Relaxed structures: TiSn3S4Te4

One point defect at a time was put into TiSn3S4Te4: S vacancy (site 3 of 3); S-on-Sn antisite (next to 3 S and 3 Te). The perfect cell has 24 atoms. Its lattice was held, and the atoms relaxed.

TiSn3S4Te4 (Cm), relaxed in r2SCAN:
{"group": "Cm", "cell": {"a": 13.41, "b": 7.828, "c": 7.711, "beta": 123.36}, "sites": [["S", "2a", 0.1075, 0.5, 0.8267], ["S", "2a", 0.1425, 0, 0.4036], ["S", "4b", 0.3804, 0.2267, 0.3739], ["Sn", "2a", 0.3776, 0, 0.6241], ["Sn", "4b", 0.1276, 0.2552, 0.6149], ["Te", "2a", 0.114, 0.5, 0.3232], ["Te", "2a", 0.1148, 0, 0.8769], ["Te", "4b", 0.3823, 0.2557, 0.902], ["Ti", "2a", 0.3628, 0, 0.1638]]}

TiSn3S4Te4 (Cm), relaxed in PBEsol:
{"group": "Cm", "cell": {"a": 12.827, "b": 7.616, "c": 7.662, "beta": 122.41}, "sites": [["S", "2a", 0.1093, 0.5, 0.8349], ["S", "2a", 0.1343, 0, 0.3861], ["S", "4b", 0.3778, 0.2347, 0.3739], ["Sn", "2a", 0.3741, 0, 0.622], ["Sn", "4b", 0.1222, 0.2562, 0.6074], ["Te", "2a", 0.1191, 0, 0.8929], ["Te", "2a", 0.1203, 0.5, 0.3131], ["Te", "4b", 0.3862, 0.263, 0.9086], ["Ti", "2a", 0.3703, 0, 0.1712]]}

A neutral S vacancy (site 3 of 3) in TiSn3S4Te4 (Cm), 24-atom cell, relaxed in r2SCAN (doubtful: the cell, or its vacuum, may be too small for this result):
23
Lattice="0 -7.8282 0 -2.3498 3.9141 -6.4827 13.4078 0 0.2374" pbc="T T T"
Te 5.358 -1.899 -6.269
Te 5.358 1.899 -6.269
Te -1.191 -2.023 -5.854
Te -1.191 2.023 -5.854
Te 8.995 -3.914 -5.488
Te 2.257 0 -5.538
S 2.122 -3.914 -5.182
S 8.677 0 -5.231
Sn 0.934 -1.99 -3.899
Sn 11.116 0 -3.945
Sn 0.934 1.99 -3.899
Sn 4.342 -3.914 -3.837
Sn 7.828 -1.882 -3.747
Sn 7.828 1.882 -3.747
S -0.148 0 -2.605
S 10.018 -6.127 -2.345
S 3.192 -5.712 -2.253
S 3.192 -2.116 -2.253
S 10.018 -1.701 -2.345
Te -0.166 -3.914 -2.061
Te 6.606 0 -1.402
Ti 2.515 -3.914 -0.969
Ti 9.378 0 -0.803

A neutral S vacancy (site 3 of 3) in TiSn3S4Te4 (Cm), 24-atom cell, relaxed in PBEsol (doubtful: the cell, or its vacuum, may be too small for this result):
23
Lattice="0 -7.6164 0 -2.218 3.8082 -6.5 12.8254 0 0.1763" pbc="T T T"
Te -1.086 -2.013 -5.937
Te -1.086 2.013 -5.937
Te 8.634 -3.808 -5.533
Te 2.286 0 -5.489
S 8.144 0 -5.319
S 2.104 -3.808 -5.221
Sn 10.577 0 -4.06
Sn 4.317 -3.808 -3.898
Sn 0.922 -1.938 -3.857
Sn 0.922 1.938 -3.857
Sn 7.329 -1.868 -3.785
Sn 7.329 1.868 -3.785
S -0.213 0 -2.539
S 9.554 -5.918 -2.434
S 9.554 -1.698 -2.434
S 3.252 -5.586 -2.254
S 3.252 -2.03 -2.254
Te -0.122 -3.808 -1.951
Te 6.165 0 -1.447
Ti 2.564 -3.808 -0.986
Ti 8.971 0 -0.889
Te 7.379 -5.58 0.1
Te 7.379 -2.037 0.1

A neutral S-on-Sn antisite (next to 3 S and 3 Te) in TiSn3S4Te4 (Cm), 24-atom cell, relaxed in r2SCAN (doubtful: the cell, or its vacuum, may be too small for this result):
24
Lattice="0 -7.8282 0 -2.3498 3.9141 -6.4827 13.4078 0 0.2374" pbc="T T T"
Te -1.518 -1.756 -6.223
Te -1.029 2.171 -5.764
Te 5.608 -1.872 -5.667
Te 5.389 1.95 -5.739
Te 2.135 -0.276 -5.618
Te 8.97 -3.954 -5.481
S 2.241 -3.817 -5.284
S 8.809 0.069 -5.146
S 1.192 -2.274 -4.479
Sn 4.444 -3.846 -3.888
Sn 11.043 0.159 -3.85
Sn 7.604 1.93 -3.839
Sn 7.741 -1.909 -3.749
Sn 0.881 1.775 -3.673
S -0.336 -0.123 -2.631
S 3.164 -5.708 -2.424
S 6.603 -3.961 -2.44
S 9.943 -1.73 -2.268
S 9.865 -6.008 -2.222
S 3.616 -2.162 -2.113
Te 6.571 0.041 -1.949
Te -0.157 -4.04 -1.748
Ti 2.564 -3.827 -1.079
Ti 9.245 0.026 -0.873

A neutral S-on-Sn antisite (next to 3 S and 3 Te) in TiSn3S4Te4 (Cm), 24-atom cell, relaxed in PBEsol (doubtful: the cell, or its vacuum, may be too small for this result):
24
Lattice="0 -7.6164 0 -2.218 3.8082 -6.5 12.8254 0 0.1763" pbc="T T T"
Te -1.348 -1.777 -6.334
Te 5.062 1.825 -5.867
Te 5.354 -1.839 -5.803
Te -0.99 2.137 -5.776
Te 8.577 -3.892 -5.663
Te 2.274 -0.117 -5.509
S 2.068 -3.726 -5.331
S 8.43 -0.042 -5.288
S 1.054 -2.156 -4.508
Sn 10.637 0.042 -3.952
Sn 4.234 -3.741 -3.863
Sn 7.286 1.811 -3.902
Sn 7.44 -1.921 -3.777
Sn 0.904 1.795 -3.6
S -0.238 -0.195 -2.578
S 6.347 -3.874 -2.39
S 9.462 -5.859 -2.322
S 3.171 -5.47 -2.258
S 3.354 -1.92 -2.259
S 9.578 -1.81 -2.333
Te 6.149 -0.01 -1.971
Te -0.109 -3.768 -1.745
Ti 2.564 -3.55 -0.995
Ti 8.768 -0.026 -1.035
